Relaxed structures: MgRh4CoGa2

Shear strain was applied to MgRh4CoGa2 between [001] and [110]. The strain is the decrease of the right angle between them, in hundredths of a radian. Indices refer to the conventional cell of the ordered crystal (P4/mmm). On the cubic axes of the simpler crystal in which Mg and Co aren't told apart, [001] is of the type <100> and [110] is of the type <100>. Only the atoms relaxed in the strained cells.

MgRh4CoGa2 (P4/mmm), spin-polarized, relaxed in PBEsol (GPAW):
{"group": "P4/mmm", "cell": {"a": 4.231, "c": 6.002}, "sites": [["Co", "1d", 0.5, 0.5, 0.5], ["Ga", "1b", 0, 0, 0.5], ["Ga", "1c", 0.5, 0.5, 0], ["Mg", "1a", 0, 0, 0], ["Rh", "4i", 0, 0.5, 0.2588]]}

MgRh4CoGa2 (P4/mmm), spin-polarized, relaxed in LDA (our DFT code):
{"group": "P4/mmm", "cell": {"a": 4.179, "c": 5.929}, "sites": [["Co", "1d", 0.5, 0.5, 0.5], ["Ga", "1b", 0, 0, 0.5], ["Ga", "1c", 0.5, 0.5, 0], ["Mg", "1a", 0, 0, 0], ["Rh", "4i", 0, 0.5, 0.2586]]}

MgRh4CoGa2 (P4/mmm), spin-polarized, relaxed in r2SCAN (our DFT code):
{"group": "P4/mmm", "cell": {"a": 4.253, "c": 5.975}, "sites": [["Co", "1d", 0.5, 0.5, 0.5], ["Ga", "1b", 0, 0, 0.5], ["Ga", "1c", 0.5, 0.5, 0], ["Mg", "1a", 0, 0, 0], ["Rh", "4i", 0, 0.5, 0.2576]]}

MgRh4CoGa2 (P4/mmm), +1.2% shear strain between [001] and [110], spin-polarized, relaxed in PBEsol (GPAW):
{"group": "C2/m", "cell": {"a": 5.983, "b": 5.983, "c": 6.003, "beta": 90.69}, "sites": [["Co", "2d", 0, 0.5, 0.5], ["Ga", "2b", 0, 0.5, 0], ["Ga", "2c", 0, 0, 0.5], ["Mg", "2a", 0, 0, 0], ["Rh", "8j", 0.2499, 0.2502, 0.2588]]}

MgRh4CoGa2 (P4/mmm), +1.2% shear strain between [001] and [110], spin-polarized, relaxed in LDA (our DFT code):
{"group": "C2/m", "cell": {"a": 5.91, "b": 5.91, "c": 5.929, "beta": 90.69}, "sites": [["Co", "2d", 0, 0.5, 0.5], ["Ga", "2b", 0, 0.5, 0], ["Ga", "2c", 0, 0, 0.5], ["Mg", "2a", 0, 0, 0], ["Rh", "8j", 0.2498, 0.2502, 0.2586]]}

MgRh4CoGa2 (P4/mmm), +1.2% shear strain between [001] and [110], spin-polarized, relaxed in r2SCAN (our DFT code):
{"group": "C2/m", "cell": {"a": 6.014, "b": 6.014, "c": 5.977, "beta": 90.69}, "sites": [["Co", "2d", 0, 0.5, 0.5], ["Ga", "2b", 0, 0.5, 0], ["Ga", "2c", 0, 0, 0.5], ["Mg", "2a", 0, 0, 0], ["Rh", "8j", 0.2499, 0.2502, 0.2575]]}

MgRh4CoGa2 (P4/mmm), +2.4% shear strain between [001] and [110], spin-polarized, relaxed in PBEsol (GPAW):
{"group": "C2/m", "cell": {"a": 5.983, "b": 5.983, "c": 6.003, "beta": 91.38}, "sites": [["Co", "2d", 0, 0.5, 0.5], ["Ga", "2b", 0, 0.5, 0], ["Ga", "2c", 0, 0, 0.5], ["Mg", "2a", 0, 0, 0], ["Rh", "8j", 0.2497, 0.2504, 0.2588]]}

MgRh4CoGa2 (P4/mmm), +2.4% shear strain between [001] and [110], spin-polarized, relaxed in LDA (our DFT code):
{"group": "C2/m", "cell": {"a": 5.91, "b": 5.91, "c": 5.929, "beta": 91.38}, "sites": [["Co", "2d", 0, 0.5, 0.5], ["Ga", "2b", 0, 0.5, 0], ["Ga", "2c", 0, 0, 0.5], ["Mg", "2a", 0, 0, 0], ["Rh", "8j", 0.2496, 0.2504, 0.2586]]}

MgRh4CoGa2 (P4/mmm), +2.4% shear strain between [001] and [110], spin-polarized, relaxed in r2SCAN (our DFT code):
{"group": "C2/m", "cell": {"a": 6.015, "b": 6.014, "c": 5.977, "beta": 91.38}, "sites": [["Co", "2d", 0, 0.5, 0.5], ["Ga", "2b", 0, 0.5, 0], ["Ga", "2c", 0, 0, 0.5], ["Mg", "2a", 0, 0, 0], ["Rh", "8j", 0.2497, 0.2504, 0.2575]]}

MgRh4CoGa2 (P4/mmm), +3.6% shear strain between [001] and [110], spin-polarized, relaxed in PBEsol (GPAW):
{"group": "C2/m", "cell": {"a": 5.984, "b": 5.983, "c": 6.003, "beta": 92.06}, "sites": [["Co", "2d", 0, 0.5, 0.5], ["Ga", "2b", 0, 0.5, 0], ["Ga", "2c", 0, 0, 0.5], ["Mg", "2a", 0, 0, 0], ["Rh", "8j", 0.2496, 0.2506, 0.2588]]}

MgRh4CoGa2 (P4/mmm), +3.6% shear strain between [001] and [110], spin-polarized, relaxed in LDA (our DFT code):
{"group": "C2/m", "cell": {"a": 5.911, "b": 5.91, "c": 5.93, "beta": 92.06}, "sites": [["Co", "2d", 0, 0.5, 0.5], ["Ga", "2b", 0, 0.5, 0], ["Ga", "2c", 0, 0, 0.5], ["Mg", "2a", 0, 0, 0], ["Rh", "8j", 0.2495, 0.2505, 0.2586]]}

MgRh4CoGa2 (P4/mmm), +3.6% shear strain between [001] and [110], spin-polarized, relaxed in r2SCAN (our DFT code):
{"group": "C2/m", "cell": {"a": 6.015, "b": 6.014, "c": 5.977, "beta": 92.06}, "sites": [["Co", "2d", 0, 0.5, 0.5], ["Ga", "2b", 0, 0.5, 0], ["Ga", "2c", 0, 0, 0.5], ["Mg", "2a", 0, 0, 0], ["Rh", "8j", 0.2496, 0.2506, 0.2575]]}
